Relaxed structures: Ru

Films of Ru with (110) faces were cut to different thicknesses. Each has the bulk's composition, and bare surfaces. The in-plane lattice was held at the bulk's, and all atoms relaxed.

The (110) surface of Ru (Fm-3m), 4.0 Å film, relaxed in r2SCAN:
3
Lattice="2.6767 0 0 0 3.7854 0 0 0 15.6647" pbc="T T F"
Ru 1.338 1.893 6.616
Ru 0 0 7.832
Ru 1.338 1.893 9.048

The (110) surface of Ru (Fm-3m), 4.0 Å film, relaxed in PBEsol:
3
Lattice="2.6651 0 0 0 3.7691 0 0 0 15.6647" pbc="T T F"
Ru 1.333 1.885 6.619
Ru 0 0 7.832
Ru 1.333 1.885 9.046

The (110) surface of Ru (Fm-3m), 8.0 Å film, relaxed in r2SCAN:
6
Lattice="2.6767 0 0 0 3.7854 0 0 0 19.6619" pbc="T T F"
Ru 1.338 1.893 6.648
Ru 0 0 7.744
Ru 1.338 1.893 9.188
Ru 0 0 10.473
Ru 1.338 1.893 11.918
Ru 0 0 13.014

The (110) surface of Ru (Fm-3m), 12.0 Å film, relaxed in r2SCAN:
9
Lattice="2.6767 0 0 0 3.7854 0 0 0 23.659" pbc="T T F"
Ru 1.338 1.893 6.625
Ru 0 0 7.745
Ru 1.338 1.893 9.162
Ru 0 0 10.494
Ru 1.338 1.893 11.829
Ru 0 0 13.165
Ru 1.338 1.893 14.497
Ru 0 0 15.914
Ru 1.338 1.893 17.034

The (110) surface of Ru (Fm-3m), 12.0 Å film, relaxed in PBEsol:
9
Lattice="2.6651 0 0 0 3.7691 0 0 0 23.659" pbc="T T F"
Ru 1.333 1.885 6.641
Ru 0 0 7.774
Ru 1.333 1.885 9.17
Ru 0 0 10.499
Ru 1.333 1.885 11.829
Ru 0 0 13.16
Ru 1.333 1.885 14.489
Ru 0 0 15.885
Ru 1.333 1.885 17.018

The (110) surface of Ru (Fm-3m), 16.0 Å film, relaxed in r2SCAN:
12
Lattice="2.6767 0 0 0 3.7854 0 0 0 27.6561" pbc="T T F"
Ru 1.338 1.893 6.616
Ru 0 0 7.741
Ru 1.338 1.893 9.157
Ru 0 0 10.484
Ru 1.338 1.893 11.819
Ru 0 0 13.151
Ru 1.338 1.893 14.505
Ru 0 0 15.837
Ru 1.338 1.893 17.172
Ru 0 0 18.499
Ru 1.338 1.893 19.915
Ru 0 0 21.04

The (110) surface of Ru (Fm-3m), 16.0 Å film, relaxed in PBEsol:
12
Lattice="2.6651 0 0 0 3.7691 0 0 0 27.6561" pbc="T T F"
Ru 1.333 1.885 6.642
Ru 0 0 7.776
Ru 1.333 1.885 9.173
Ru 0 0 10.498
Ru 1.333 1.885 11.828
Ru 0 0 13.156
Ru 1.333 1.885 14.5
Ru 0 0 15.829
Ru 1.333 1.885 17.158
Ru 0 0 18.483
Ru 1.333 1.885 19.88
Ru 0 0 21.014
